Relaxed structures: Fe2SiP

Films of Fe2SiP with (010) faces were cut to different thicknesses. Each has the bulk's composition, and bare surfaces. Indices refer to the conventional cell of the ordered crystal (Pmc21). The in-plane lattice was held at the bulk's, and all atoms relaxed.

Fe2SiP (Pmc21), relaxed in PBEsol (VASP):
{"group": "Pmc2_1", "cell": {"a": 2.829, "b": 5.887, "c": 5.285}, "sites": [["Fe", "2a", 0, 0.4515, 0.504], ["Fe", "2b", 0.5, 0.0537, 0.496], ["P", "2b", 0.5, 0.3056, 0.8109], ["Si", "2a", 0, 0.1917, 0.1891]]}

The (010) surface of Fe2SiP (Pmc21), 5.9 Å film, relaxed in PBEsol (VASP) (doubtful):
8
Lattice="5.285 0 0 0 2.8291 0 0 0 18.2545" pbc="T T F"
Fe 2.634 1.415 6.652
Si 1.045 0 7.239
P 4.231 1.415 8.012
Fe 2.659 0 8.935
Fe 0.017 0 9.32
P 1.589 1.415 10.243
Si 3.688 0 11.016
Fe 5.277 1.415 11.602

The (010) surface of Fe2SiP (Pmc21), 11.8 Å film, relaxed in PBEsol (VASP) (doubtful):
16
Lattice="5.285 0 0 0 2.8291 0 0 0 24.1413" pbc="T T F"
Fe 2.625 1.415 6.648
Si 1.021 0 7.22
P 4.223 1.415 8.032
Fe 2.633 0 8.871
Fe 0.028 0 9.338
P 1.654 1.415 10.293
Si 3.667 0 10.941
Fe 0.004 1.415 11.741
Fe 2.646 1.415 12.401
Si 1.024 0 13.2
P 4.296 1.415 13.848
Fe 2.671 0 14.803
Fe 5.275 0 15.27
P 1.58 1.415 16.109
Si 3.664 0 16.922
Fe 5.268 1.415 17.493

The (010) surface of Fe2SiP (Pmc21), 17.7 Å film, relaxed in PBEsol (VASP) (doubtful):
24
Lattice="5.285 0 0 0 2.8291 0 0 0 30.0281" pbc="T T F"
Fe 2.617 1.415 6.648
Si 1.012 0 7.217
P 4.215 1.415 8.032
Fe 2.624 0 8.869
Fe 0.021 0 9.335
P 1.646 1.415 10.295
Si 3.663 0 10.938
Fe 5.28 1.415 11.748
Fe 2.638 1.415 12.392
Si 1.013 0 13.197
P 4.3 1.415 13.871
Fe 2.68 0 14.729
Fe 0.037 0 15.299
P 1.658 1.415 16.157
Si 3.655 0 16.831
Fe 5.281 1.415 17.636
Fe 2.638 1.415 18.281
Si 1.021 0 19.09
P 4.288 1.415 19.733
Fe 2.663 0 20.693
Fe 5.266 0 21.159
P 1.573 1.415 21.996
Si 3.655 0 22.811
Fe 5.26 1.415 23.38
